Relaxed structures: CdZn2O3

In CdZn2O3, one O atom in 12 (site 2 of 4) was replaced by P or Cl. All runs used one cell of 24 atoms, in which the atoms and the lattice relaxed.

CdZn2O3 (R3), relaxed in r2SCAN (VASP):
{"group": "R3", "cell": {"a": 5.819, "c": 16.282}, "sites": [["Cd", "3a", 0, 0, 0.3432], ["Cd", "3a", 0, 0, 0.6569], ["O", "3a", 0, 0, 0.1254], ["O", "3a", 0, 0, 0.478], ["O", "3a", 0, 0, 0.794], ["O", "9b", 0.0146, 0.7016, 0.9536], ["Zn", "3a", 0, 0, 0.0021], ["Zn", "9b", 0.0027, 0.6551, 0.5001]]}

CdZn2O3 (R3), relaxed in BLYP (SIESTA):
{"group": "R3", "cell": {"a": 5.964, "c": 16.66}, "sites": [["Cd", "3a", 0, 0, 0.3409], ["Cd", "3a", 0, 0, 0.6592], ["O", "3a", 0, 0, 0.125], ["O", "3a", 0, 0, 0.4754], ["O", "3a", 0, 0, 0.7955], ["O", "9b", 0.011, 0.6983, 0.9541], ["Zn", "3a", 0, 0, 0.0008], ["Zn", "9b", 0.0018, 0.6563, 0.5005]]}

P substituting for O (site 2 of 4) in CdZn2O3 (R3), 1 in 12, spin-polarized, relaxed in r2SCAN (VASP):
24
Lattice="2.9297 -5.0743 0 2.9297 5.0743 0 -2.9297 -1.6914 11.2213" pbc="T T T"
Cd 2.93 -1.691 0.103
P 0 0 1.996
O 2.93 1.691 2.24
O 2.93 -1.691 2.36
Zn 1.039 -1.858 2.956
Zn 3.731 0.03 2.956
Zn 1.09 1.829 2.956
O 0.924 -1.864 4.905
O 3.783 0.132 4.905
O 1.152 1.732 4.905
Cd 0 0 5.588
Zn 0 -3.383 5.725
Cd 2.93 -1.691 5.737
O 0 -3.383 7.707
O 0 0 7.819
O 2.93 -1.691 7.91
Zn 0.981 -5.041 8.386
Zn 0.946 -1.704 8.386
Zn 1.003 1.671 8.386
O 0.917 -5.12 10.334
O 1.046 -1.721 10.334
O 0.967 1.766 10.334
Zn 2.93 -1.691 10.899
Cd 0 0 11.211

P substituting for O (site 2 of 4) in CdZn2O3 (R3), 1 in 12, spin-polarized, relaxed in PBEsol (Quantum ESPRESSO):
24
Lattice="2.915 -5.049 0 2.915 5.049 0 -2.915 -1.683 11.1868" pbc="T T T"
Cd 2.915 1.683 0.002
Cd 2.915 -1.683 0.105
P 0 0 1.986
O 2.915 1.683 2.23
O 2.915 -1.683 2.341
Zn 1.033 -1.844 2.947
Zn 3.716 0.027 2.947
Zn 1.08 1.817 2.947
O 0.923 -1.851 4.891
O 3.765 0.126 4.891
O 1.142 1.725 4.891
Cd 0 0 5.569
Zn 0 -3.366 5.711
Cd 2.915 -1.683 5.729
O 0 -3.366 7.684
O 0 0 7.785
O 2.915 -1.683 7.889
Zn 0.979 -5.014 8.358
Zn 0.938 -1.694 8.358
Zn 0.998 1.659 8.358
O 0.917 -5.091 10.303
O 1.035 -1.71 10.303
O 0.963 1.751 10.303
Zn 2.915 -1.683 10.866

P substituting for O (site 2 of 4) in CdZn2O3 (R3), 1 in 12, spin-polarized, relaxed in BLYP (SIESTA):
24
Lattice="3.0123 -5.2175 0 3.0123 5.2175 0 -3.0123 -1.7392 11.4459" pbc="T T T"
Cd 3.012 -1.739 0.071
P 0 0 2.05
O 3.012 1.739 2.279
O 3.012 -1.739 2.386
Zn 1.08 -1.93 3.023
Zn 3.813 0.03 3.023
Zn 1.132 1.9 3.023
O 0.953 -1.912 5.021
O 3.893 0.13 5.021
O 1.179 1.781 5.021
Cd 0 0 5.688
Zn 0 -3.478 5.83
Cd 3.012 -1.739 5.848
O 0 -3.478 7.865
O 0 0 7.971
O 3.012 -1.739 8.065
Zn 1.01 -5.188 8.556
Zn 0.975 -1.749 8.556
Zn 1.027 1.719 8.556
O 0.947 -5.269 10.55
O 1.078 -1.763 10.55
O 0.988 1.815 10.55
Zn 3.012 -1.739 11.102
Cd 0 0 11.418

Cl substituting for O (site 2 of 4) in CdZn2O3 (R3), 1 in 12, relaxed in r2SCAN (VASP):
24
Lattice="2.9577 -5.1229 0 2.9577 5.1229 0 -2.9577 -1.7076 11.2083" pbc="T T T"
Cd 2.958 -1.708 0.067
Cl 0 0 2.067
O 2.958 1.708 2.217
O 2.958 -1.708 2.325
Zn 1.147 -2.037 3.002
Zn 3.577 0.025 3.002
Zn 1.191 2.012 3.002
O 0.937 -1.871 4.905
O 3.827 0.124 4.905
O 1.152 1.747 4.905
Cd 0 0 5.608
Zn 0 -3.415 5.717
Cd 2.958 -1.708 5.803
O 0 -3.415 7.71
O 0 0 7.852
O 2.958 -1.708 8.013
Zn 1.01 -5.053 8.362
Zn 0.913 -1.722 8.362
Zn 1.034 1.652 8.362
O 0.93 -5.162 10.346
O 1.048 -1.737 10.346
O 0.98 1.776 10.346
Zn 2.958 -1.708 10.48
Cd 0 0 11.166

Cl substituting for O (site 2 of 4) in CdZn2O3 (R3), 1 in 12, relaxed in PBEsol (Quantum ESPRESSO):
24
Lattice="2.9421 -5.0959 0 2.9421 5.0959 0 -2.9421 -1.6986 11.166" pbc="T T T"
Cd 2.942 -1.699 0.065
Cl 0 0 2.049
O 2.942 1.699 2.203
O 2.942 -1.699 2.304
Zn 1.136 -2.014 2.987
Zn 3.572 0.023 2.987
Zn 1.176 1.991 2.987
O 0.932 -1.854 4.886
O 3.812 0.12 4.886
O 1.14 1.734 4.886
Cd 0 0 5.595
Zn 0 -3.397 5.696
Cd 2.942 -1.699 5.776
O 0 -3.397 7.681
O 0 0 7.821
O 2.942 -1.699 7.97
Zn 1.001 -5.032 8.327
Zn 0.915 -1.713 8.327
Zn 1.026 1.649 8.327
O 0.927 -5.134 10.31
O 1.041 -1.726 10.31
O 0.975 1.764 10.31
Zn 2.942 -1.699 10.488
Cd 0 0 11.127

Cl substituting for O (site 2 of 4) in CdZn2O3 (R3), 1 in 12, relaxed in BLYP (SIESTA):
24
Lattice="3.0345 -5.2559 0 3.0345 5.2559 0 -3.0345 -1.752 11.4618" pbc="T T T"
Cd 3.035 -1.752 0.038
Cl 0 0 2.121
O 3.035 1.752 2.282
O 3.035 -1.752 2.371
Zn 1.197 -2.117 3.083
Zn 3.637 0.022 3.083
Zn 1.235 2.095 3.083
O 0.966 -1.92 5.026
O 3.924 0.123 5.026
O 1.179 1.796 5.026
Cd 0 0 5.709
Zn 0 -3.504 5.841
Cd 3.035 -1.752 5.926
O 0 -3.504 7.88
O 0 0 8.001
O 3.035 -1.752 8.171
Zn 1.043 -5.189 8.551
Zn 0.938 -1.758 8.551
Zn 1.054 1.692 8.551
O 0.958 -5.306 10.581
O 1.082 -1.773 10.581
O 0.995 1.824 10.581
Zn 3.035 -1.752 10.756
Cd 0 0 11.415
